Relaxed structures: In4Al3NAs6

Biaxial strain was applied to In4Al3NAs6 in the (0001) plane. Positive strain is tensile. Indices refer to the conventional cell of the ordered crystal (R3m). The atoms and the rest of the lattice relaxed, so that the only stress is the imposed one.

In4Al3NAs6 (R3m), relaxed in GAM (VASP):
{"group": "R3m", "cell": {"a": 4.172, "c": 71.684}, "sites": [["Al", "3a", 0, 0, 0.5734], ["Al", "3a", 0, 0, 0.7107], ["Al", "3a", 0, 0, 0.8607], ["As", "3a", 0, 0, 0.0332], ["As", "3a", 0, 0, 0.1829], ["As", "3a", 0, 0, 0.464], ["As", "3a", 0, 0, 0.608], ["As", "3a", 0, 0, 0.7454], ["As", "3a", 0, 0, 0.8956], ["In", "3a", 0, 0, 0.1451], ["In", "3a", 0, 0, 0.2894], ["In", "3a", 0, 0, 0.4265], ["In", "3a", 0, 0, 0.9951], ["N", "3a", 0, 0, 0.3202]]}

In4Al3NAs6 (R3m), +1.5% biaxial strain in the (0001) plane, relaxed in r2SCAN (VASP):
{"group": "R3m", "cell": {"a": 4.138, "c": 69.662}, "sites": [["Al", "3a", 0, 0, 0.5735], ["Al", "3a", 0, 0, 0.7102], ["Al", "3a", 0, 0, 0.8604], ["As", "3a", 0, 0, 0.033], ["As", "3a", 0, 0, 0.1828], ["As", "3a", 0, 0, 0.4639], ["As", "3a", 0, 0, 0.6085], ["As", "3a", 0, 0, 0.7454], ["As", "3a", 0, 0, 0.8958], ["In", "3a", 0, 0, 0.1449], ["In", "3a", 0, 0, 0.2897], ["In", "3a", 0, 0, 0.4263], ["In", "3a", 0, 0, 0.9948], ["N", "3a", 0, 0, 0.3208]]}

In4Al3NAs6 (R3m), +1.5% biaxial strain in the (0001) plane, relaxed in PBEsol (VASP):
{"group": "R3m", "cell": {"a": 4.131, "c": 69.516}, "sites": [["Al", "3a", 0, 0, 0.1396], ["Al", "3a", 0, 0, 0.2899], ["Al", "3a", 0, 0, 0.4265], ["As", "3a", 0, 0, 0.1042], ["As", "3a", 0, 0, 0.2546], ["As", "3a", 0, 0, 0.3914], ["As", "3a", 0, 0, 0.5361], ["As", "3a", 0, 0, 0.8172], ["As", "3a", 0, 0, 0.9671], ["In", "3a", 0, 0, 0.0053], ["In", "3a", 0, 0, 0.5737], ["In", "3a", 0, 0, 0.7102], ["In", "3a", 0, 0, 0.8551], ["N", "3a", 0, 0, 0.6791]]}

In4Al3NAs6 (R3m), +1.5% biaxial strain in the (0001) plane, relaxed in GAM (VASP):
{"group": "R3m", "cell": {"a": 4.235, "c": 71.243}, "sites": [["Al", "3a", 0, 0, 0.5733], ["Al", "3a", 0, 0, 0.7107], ["Al", "3a", 0, 0, 0.8606], ["As", "3a", 0, 0, 0.0334], ["As", "3a", 0, 0, 0.183], ["As", "3a", 0, 0, 0.4641], ["As", "3a", 0, 0, 0.6081], ["As", "3a", 0, 0, 0.7456], ["As", "3a", 0, 0, 0.8956], ["In", "3a", 0, 0, 0.1449], ["In", "3a", 0, 0, 0.2892], ["In", "3a", 0, 0, 0.4263], ["In", "3a", 0, 0, 0.9951], ["N", "3a", 0, 0, 0.3202]]}

In4Al3NAs6 (R3m), +3% biaxial strain in the (0001) plane, relaxed in r2SCAN (VASP):
{"group": "R3m", "cell": {"a": 4.199, "c": 69.098}, "sites": [["Al", "3a", 0, 0, 0.5734], ["Al", "3a", 0, 0, 0.7101], ["Al", "3a", 0, 0, 0.8603], ["As", "3a", 0, 0, 0.0332], ["As", "3a", 0, 0, 0.1829], ["As", "3a", 0, 0, 0.4641], ["As", "3a", 0, 0, 0.6087], ["As", "3a", 0, 0, 0.7456], ["As", "3a", 0, 0, 0.8959], ["In", "3a", 0, 0, 0.1446], ["In", "3a", 0, 0, 0.2895], ["In", "3a", 0, 0, 0.4261], ["In", "3a", 0, 0, 0.9947], ["N", "3a", 0, 0, 0.3208]]}

In4Al3NAs6 (R3m), +3% biaxial strain in the (0001) plane, relaxed in PBEsol (VASP):
{"group": "R3m", "cell": {"a": 4.192, "c": 68.94}, "sites": [["Al", "3a", 0, 0, 0.5734], ["Al", "3a", 0, 0, 0.71], ["Al", "3a", 0, 0, 0.8602], ["As", "3a", 0, 0, 0.0331], ["As", "3a", 0, 0, 0.1829], ["As", "3a", 0, 0, 0.4641], ["As", "3a", 0, 0, 0.6088], ["As", "3a", 0, 0, 0.7456], ["As", "3a", 0, 0, 0.896], ["In", "3a", 0, 0, 0.1446], ["In", "3a", 0, 0, 0.2897], ["In", "3a", 0, 0, 0.4261], ["In", "3a", 0, 0, 0.9946], ["N", "3a", 0, 0, 0.321]]}

In4Al3NAs6 (R3m), +3% biaxial strain in the (0001) plane, relaxed in GAM (VASP):
{"group": "R3m", "cell": {"a": 4.298, "c": 70.828}, "sites": [["Al", "3a", 0, 0, 0.5732], ["Al", "3a", 0, 0, 0.7107], ["Al", "3a", 0, 0, 0.8605], ["As", "3a", 0, 0, 0.0335], ["As", "3a", 0, 0, 0.183], ["As", "3a", 0, 0, 0.4643], ["As", "3a", 0, 0, 0.6082], ["As", "3a", 0, 0, 0.7458], ["As", "3a", 0, 0, 0.8957], ["In", "3a", 0, 0, 0.1447], ["In", "3a", 0, 0, 0.289], ["In", "3a", 0, 0, 0.4262], ["In", "3a", 0, 0, 0.995], ["N", "3a", 0, 0, 0.3201]]}

In4Al3NAs6 (R3m), +4.5% biaxial strain in the (0001) plane, relaxed in r2SCAN (VASP):
{"group": "R3m", "cell": {"a": 4.26, "c": 68.576}, "sites": [["Al", "3a", 0, 0, 0.5733], ["Al", "3a", 0, 0, 0.7101], ["Al", "3a", 0, 0, 0.8602], ["As", "3a", 0, 0, 0.0334], ["As", "3a", 0, 0, 0.183], ["As", "3a", 0, 0, 0.4643], ["As", "3a", 0, 0, 0.6089], ["As", "3a", 0, 0, 0.7458], ["As", "3a", 0, 0, 0.8961], ["In", "3a", 0, 0, 0.1444], ["In", "3a", 0, 0, 0.2893], ["In", "3a", 0, 0, 0.4259], ["In", "3a", 0, 0, 0.9946], ["N", "3a", 0, 0, 0.3208]]}

In4Al3NAs6 (R3m), +4.5% biaxial strain in the (0001) plane, relaxed in PBEsol (VASP):
{"group": "R3m", "cell": {"a": 4.254, "c": 68.354}, "sites": [["Al", "3a", 0, 0, 0.5733], ["Al", "3a", 0, 0, 0.7099], ["Al", "3a", 0, 0, 0.8601], ["As", "3a", 0, 0, 0.0333], ["As", "3a", 0, 0, 0.183], ["As", "3a", 0, 0, 0.4643], ["As", "3a", 0, 0, 0.6091], ["As", "3a", 0, 0, 0.7459], ["As", "3a", 0, 0, 0.8961], ["In", "3a", 0, 0, 0.1443], ["In", "3a", 0, 0, 0.2894], ["In", "3a", 0, 0, 0.4259], ["In", "3a", 0, 0, 0.9945], ["N", "3a", 0, 0, 0.321]]}

In4Al3NAs6 (R3m), +4.5% biaxial strain in the (0001) plane, relaxed in GAM (VASP):
{"group": "R3m", "cell": {"a": 4.36, "c": 70.422}, "sites": [["Al", "3a", 0, 0, 0.1396], ["Al", "3a", 0, 0, 0.2894], ["Al", "3a", 0, 0, 0.4268], ["As", "3a", 0, 0, 0.1042], ["As", "3a", 0, 0, 0.254], ["As", "3a", 0, 0, 0.3916], ["As", "3a", 0, 0, 0.5356], ["As", "3a", 0, 0, 0.8169], ["As", "3a", 0, 0, 0.9663], ["In", "3a", 0, 0, 0.0051], ["In", "3a", 0, 0, 0.5739], ["In", "3a", 0, 0, 0.7112], ["In", "3a", 0, 0, 0.8554], ["N", "3a", 0, 0, 0.68]]}

In4Al3NAs6 (R3m), +4.5% biaxial strain in the (0001) plane, other dimensions held, relaxed in r2SCAN (VASP):
{"group": "R3m", "cell": {"a": 4.26, "c": 70.219}, "sites": [["Al", "3a", 0, 0, 0.5735], ["Al", "3a", 0, 0, 0.7104], ["Al", "3a", 0, 0, 0.8603], ["As", "3a", 0, 0, 0.0332], ["As", "3a", 0, 0, 0.1828], ["As", "3a", 0, 0, 0.4641], ["As", "3a", 0, 0, 0.6087], ["As", "3a", 0, 0, 0.7457], ["As", "3a", 0, 0, 0.8959], ["In", "3a", 0, 0, 0.1446], ["In", "3a", 0, 0, 0.2894], ["In", "3a", 0, 0, 0.4262], ["In", "3a", 0, 0, 0.9948], ["N", "3a", 0, 0, 0.3204]]}

In4Al3NAs6 (R3m), +4.5% biaxial strain in the (0001) plane, other dimensions held, relaxed in PBEsol (VASP):
{"group": "R3m", "cell": {"a": 4.254, "c": 70.114}, "sites": [["Al", "3a", 0, 0, 0.5735], ["Al", "3a", 0, 0, 0.7103], ["Al", "3a", 0, 0, 0.8603], ["As", "3a", 0, 0, 0.0331], ["As", "3a", 0, 0, 0.1828], ["As", "3a", 0, 0, 0.4641], ["As", "3a", 0, 0, 0.6088], ["As", "3a", 0, 0, 0.7458], ["As", "3a", 0, 0, 0.8959], ["In", "3a", 0, 0, 0.1446], ["In", "3a", 0, 0, 0.2896], ["In", "3a", 0, 0, 0.4262], ["In", "3a", 0, 0, 0.9947], ["N", "3a", 0, 0, 0.3205]]}

In4Al3NAs6 (R3m), +4.5% biaxial strain in the (0001) plane, other dimensions held, relaxed in GAM (VASP):
{"group": "R3m", "cell": {"a": 4.36, "c": 71.684}, "sites": [["Al", "3a", 0, 0, 0.1394], ["Al", "3a", 0, 0, 0.2892], ["Al", "3a", 0, 0, 0.4267], ["As", "3a", 0, 0, 0.1043], ["As", "3a", 0, 0, 0.2541], ["As", "3a", 0, 0, 0.3918], ["As", "3a", 0, 0, 0.5357], ["As", "3a", 0, 0, 0.817], ["As", "3a", 0, 0, 0.9664], ["In", "3a", 0, 0, 0.005], ["In", "3a", 0, 0, 0.5738], ["In", "3a", 0, 0, 0.7111], ["In", "3a", 0, 0, 0.8553], ["N", "3a", 0, 0, 0.6803]]}
